Relaxed structures: MgTi2O4

Biaxial strain was applied to MgTi2O4 in the (111) plane. Positive strain is tensile. The atoms and the rest of the lattice relaxed, so that the only stress is the imposed one.

MgTi2O4 (Fd-3m), relaxed in r2SCAN (VASP):
{"group": "Fd-3m", "origin": 2, "cell": {"a": 8.462}, "sites": [["Mg", "8b", 0.125, 0.125, 0.625], ["O", "32e", 0.0081, 0.0081, 0.2419], ["Ti", "16c", 0, 0, 0]]}

MgTi2O4 (Fd-3m), relaxed in PBEsol (VASP):
{"group": "Fd-3m", "origin": 2, "cell": {"a": 8.431}, "sites": [["Mg", "8a", 0.125, 0.125, 0.125], ["O", "32e", 0.0083, 0.0083, 0.7417], ["Ti", "16d", 0, 0, 0.5]]}

MgTi2O4 (Fd-3m), relaxed in SOGGA (VASP):
{"group": "Fd-3m", "origin": 2, "cell": {"a": 8.417}, "sites": [["Mg", "8a", 0.125, 0.125, 0.125], ["O", "32e", 0.0083, 0.0083, 0.7417], ["Ti", "16d", 0, 0, 0.5]]}

MgTi2O4 (Fd-3m), -1.2% biaxial strain in the (111) plane, relaxed in r2SCAN (VASP):
{"group": "R-3m", "cell": {"a": 5.912, "c": 14.836}, "sites": [["Mg", "6c", 0, 0, 0.1266], ["O", "6c", 0, 0, 0.2575], ["O", "18h", 0.0215, 0.5108, 0.2523], ["Ti", "3b", 0, 0, 0.5], ["Ti", "9e", 0, 0.5, 0]]}

MgTi2O4 (Fd-3m), -1.2% biaxial strain in the (111) plane, relaxed in PBEsol (VASP):
{"group": "R-3m", "cell": {"a": 5.89, "c": 14.781}, "sites": [["Mg", "6c", 0, 0, 0.3733], ["O", "6c", 0, 0, 0.2421], ["O", "18h", 0.0221, 0.5111, 0.7524], ["Ti", "3a", 0, 0, 0], ["Ti", "9d", 0, 0.5, 0.5]]}

MgTi2O4 (Fd-3m), -1.2% biaxial strain in the (111) plane, relaxed in SOGGA (VASP):
{"group": "R-3m", "cell": {"a": 5.88, "c": 14.761}, "sites": [["Mg", "6c", 0, 0, 0.1267], ["O", "6c", 0, 0, 0.2578], ["O", "18h", 0.0221, 0.511, 0.2524], ["Ti", "3b", 0, 0, 0.5], ["Ti", "9e", 0, 0.5, 0]]}

MgTi2O4 (Fd-3m), -2.4% biaxial strain in the (111) plane, relaxed in r2SCAN (VASP):
{"group": "R-3m", "cell": {"a": 5.84, "c": 15.02}, "sites": [["Mg", "6c", 0, 0, 0.1281], ["O", "6c", 0, 0, 0.2569], ["O", "18h", 0.0216, 0.5108, 0.252], ["Ti", "3b", 0, 0, 0.5], ["Ti", "9e", 0, 0.5, 0]]}

MgTi2O4 (Fd-3m), -2.4% biaxial strain in the (111) plane, relaxed in PBEsol (VASP):
{"group": "R-3m", "cell": {"a": 5.818, "c": 14.965}, "sites": [["Mg", "6c", 0, 0, 0.3717], ["O", "6c", 0, 0, 0.2427], ["O", "18h", 0.0221, 0.5111, 0.7521], ["Ti", "3a", 0, 0, 0], ["Ti", "9d", 0, 0.5, 0.5]]}

MgTi2O4 (Fd-3m), -2.4% biaxial strain in the (111) plane, relaxed in SOGGA (VASP):
{"group": "R-3m", "cell": {"a": 5.809, "c": 14.948}, "sites": [["Mg", "6c", 0, 0, 0.1284], ["O", "6c", 0, 0, 0.2573], ["O", "18h", 0.0221, 0.511, 0.2521], ["Ti", "3b", 0, 0, 0.5], ["Ti", "9e", 0, 0.5, 0]]}

MgTi2O4 (Fd-3m), -3.6% biaxial strain in the (111) plane, relaxed in r2SCAN (VASP):
{"group": "R-3m", "cell": {"a": 5.768, "c": 15.21}, "sites": [["Mg", "6c", 0, 0, 0.1296], ["O", "6c", 0, 0, 0.2562], ["O", "18h", 0.0218, 0.5109, 0.2518], ["Ti", "3b", 0, 0, 0.5], ["Ti", "9e", 0, 0.5, 0]]}

MgTi2O4 (Fd-3m), -3.6% biaxial strain in the (111) plane, relaxed in PBEsol (VASP):
{"group": "R-3m", "cell": {"a": 5.747, "c": 15.159}, "sites": [["Mg", "6c", 0, 0, 0.1299], ["O", "6c", 0, 0, 0.2568], ["O", "18h", 0.0222, 0.5111, 0.2519], ["Ti", "3b", 0, 0, 0.5], ["Ti", "9e", 0, 0.5, 0]]}

MgTi2O4 (Fd-3m), -3.6% biaxial strain in the (111) plane, relaxed in SOGGA (VASP):
{"group": "R-3m", "cell": {"a": 5.737, "c": 15.145}, "sites": [["Mg", "6c", 0, 0, 0.13], ["O", "6c", 0, 0, 0.2567], ["O", "18h", 0.0222, 0.5111, 0.2519], ["Ti", "3b", 0, 0, 0.5], ["Ti", "9e", 0, 0.5, 0]]}

MgTi2O4 (Fd-3m), -3.6% biaxial strain in the (111) plane, other dimensions held, relaxed in r2SCAN (VASP):
{"group": "R-3m", "cell": {"a": 5.768, "c": 14.657}, "sites": [["Mg", "6c", 0, 0, 0.1275], ["O", "6c", 0, 0, 0.2562], ["O", "18h", 0.0191, 0.5096, 0.2519], ["Ti", "3b", 0, 0, 0.5], ["Ti", "9e", 0, 0.5, 0]]}

MgTi2O4 (Fd-3m), -3.6% biaxial strain in the (111) plane, other dimensions held, relaxed in PBEsol (VASP):
{"group": "R-3m", "cell": {"a": 5.747, "c": 14.602}, "sites": [["Mg", "6c", 0, 0, 0.1277], ["O", "6c", 0, 0, 0.2567], ["O", "18h", 0.0197, 0.5098, 0.252], ["Ti", "3b", 0, 0, 0.5], ["Ti", "9e", 0, 0.5, 0]]}

MgTi2O4 (Fd-3m), -3.6% biaxial strain in the (111) plane, other dimensions held, relaxed in SOGGA (VASP):
{"group": "R-3m", "cell": {"a": 5.737, "c": 14.579}, "sites": [["Mg", "6c", 0, 0, 0.1277], ["O", "6c", 0, 0, 0.2566], ["O", "18h", 0.0196, 0.5098, 0.252], ["Ti", "3b", 0, 0, 0.5], ["Ti", "9e", 0, 0.5, 0]]}
